Relaxed structures: HfZr3O8

Biaxial strain was applied to HfZr3O8 in the (001) plane. Positive strain is tensile. The atoms and the rest of the lattice relaxed, so that the only stress is the imposed one.

HfZr3O8 (P-4m2), -0.75% biaxial strain in the (001) plane, relaxed in PBEsol (Quantum ESPRESSO):
{"group": "P-4m2", "cell": {"a": 3.553, "c": 10.373}, "sites": [["Hf", "1c", 0.5, 0.5, 0.5], ["O", "2g", 0, 0.5, 0.1488], ["O", "2g", 0, 0.5, 0.3994], ["O", "2g", 0, 0.5, 0.6477], ["O", "2g", 0, 0.5, 0.8983], ["Zr", "1b", 0.5, 0.5, 0], ["Zr", "2e", 0, 0, 0.2505]]}

HfZr3O8 (P-4m2), +0.75% biaxial strain in the (001) plane, relaxed in PBEsol (Quantum ESPRESSO):
{"group": "P-4m2", "cell": {"a": 3.606, "c": 10.308}, "sites": [["Hf", "1c", 0.5, 0.5, 0.5], ["O", "2g", 0, 0.5, 0.1498], ["O", "2g", 0, 0.5, 0.4004], ["O", "2g", 0, 0.5, 0.6487], ["O", "2g", 0, 0.5, 0.8994], ["Zr", "1b", 0.5, 0.5, 0], ["Zr", "2e", 0, 0, 0.2504]]}
